Relaxed structures: Nb3Pt4

In Nb3Pt4, every Pt atom was replaced by Ni, Pd, Ag or Au. Each began in the structure of Nb3Pt4, and the atoms and the lattice relaxed within its symmetry.

Nb3Pt4 (I4/mmm), relaxed in SG4 (VASP):
{"group": "I4/mmm", "cell": {"a": 3.356, "c": 20.141}, "sites": [["Nb", "2a", 0, 0, 0], ["Nb", "4e", 0, 0, 0.2936], ["Pt", "4e", 0, 0, 0.1434], ["Pt", "4e", 0, 0, 0.4318]]}

Nb3Ni4 (I4/mmm), relaxed in PBEsol (VASP):
{"group": "I4/mmm", "cell": {"a": 3.136, "c": 19.261}, "sites": [["Nb", "2a", 0, 0, 0], ["Nb", "4e", 0, 0, 0.2977], ["Ni", "4e", 0, 0, 0.1355], ["Ni", "4e", 0, 0, 0.4322]]}

Nb3Ni4 (I4/mmm), relaxed in SG4 (VASP):
{"group": "I4/mmm", "cell": {"a": 3.136, "c": 19.296}, "sites": [["Nb", "2a", 0, 0, 0], ["Nb", "4e", 0, 0, 0.2976], ["Ni", "4e", 0, 0, 0.1354], ["Ni", "4e", 0, 0, 0.4322]]}

Nb3Pd4 (I4/mmm), relaxed in PBEsol (VASP):
{"group": "I4/mmm", "cell": {"a": 3.312, "c": 20.301}, "sites": [["Nb", "2a", 0, 0, 0], ["Nb", "4e", 0, 0, 0.2926], ["Pd", "4e", 0, 0, 0.1417], ["Pd", "4e", 0, 0, 0.432]]}

Nb3Pd4 (I4/mmm), relaxed in SG4 (VASP):
{"group": "I4/mmm", "cell": {"a": 3.31, "c": 20.32}, "sites": [["Nb", "2a", 0, 0, 0], ["Nb", "4e", 0, 0, 0.2926], ["Pd", "4e", 0, 0, 0.1416], ["Pd", "4e", 0, 0, 0.432]]}

Nb3Ag4 (I4/mmm), unstable to distortion according to a learned potential, relaxed in PBEsol (VASP):
{"group": "I4/mmm", "cell": {"a": 3.376, "c": 21.026}, "sites": [["Ag", "4e", 0, 0, 0.1396], ["Ag", "4e", 0, 0, 0.4271], ["Nb", "2a", 0, 0, 0], ["Nb", "4e", 0, 0, 0.2829]]}

Nb3Ag4 (I4/mmm), unstable to distortion according to a learned potential, relaxed in SG4 (VASP):
{"group": "I4/mmm", "cell": {"a": 3.375, "c": 21.061}, "sites": [["Ag", "4e", 0, 0, 0.1396], ["Ag", "4e", 0, 0, 0.4271], ["Nb", "2a", 0, 0, 0], ["Nb", "4e", 0, 0, 0.283]]}

Nb3Au4 (I4/mmm), unstable to distortion according to a learned potential, relaxed in PBEsol (VASP):
{"group": "I4/mmm", "cell": {"a": 3.423, "c": 20.485}, "sites": [["Au", "4e", 0, 0, 0.1412], ["Au", "4e", 0, 0, 0.4287], ["Nb", "2a", 0, 0, 0], ["Nb", "4e", 0, 0, 0.2861]]}

Nb3Au4 (I4/mmm), unstable to distortion according to a learned potential, relaxed in SG4 (VASP):
{"group": "I4/mmm", "cell": {"a": 3.419, "c": 20.497}, "sites": [["Au", "4e", 0, 0, 0.1411], ["Au", "4e", 0, 0, 0.4287], ["Nb", "2a", 0, 0, 0], ["Nb", "4e", 0, 0, 0.2863]]}

Nb3Ni4 (I4/mmm), held on the lattice of Nb3Pt4, relaxed in r2SCAN (VASP):
{"group": "I4/mmm", "cell": {"a": 3.381, "c": 20.315}, "sites": [["Nb", "2a", 0, 0, 0], ["Nb", "4e", 0, 0, 0.2978], ["Ni", "4e", 0, 0, 0.1381], ["Ni", "4e", 0, 0, 0.4351]]}

Nb3Ni4 (I4/mmm), held on the lattice of Nb3Pt4, relaxed in PBEsol (VASP):
{"group": "I4/mmm", "cell": {"a": 3.359, "c": 20.139}, "sites": [["Nb", "2a", 0, 0, 0], ["Nb", "4e", 0, 0, 0.2977], ["Ni", "4e", 0, 0, 0.1381], ["Ni", "4e", 0, 0, 0.4347]]}

Nb3Ni4 (I4/mmm), held on the lattice of Nb3Pt4, relaxed in SG4 (VASP):
{"group": "I4/mmm", "cell": {"a": 3.356, "c": 20.14}, "sites": [["Nb", "2a", 0, 0, 0], ["Nb", "4e", 0, 0, 0.2976], ["Ni", "4e", 0, 0, 0.1378], ["Ni", "4e", 0, 0, 0.4345]]}
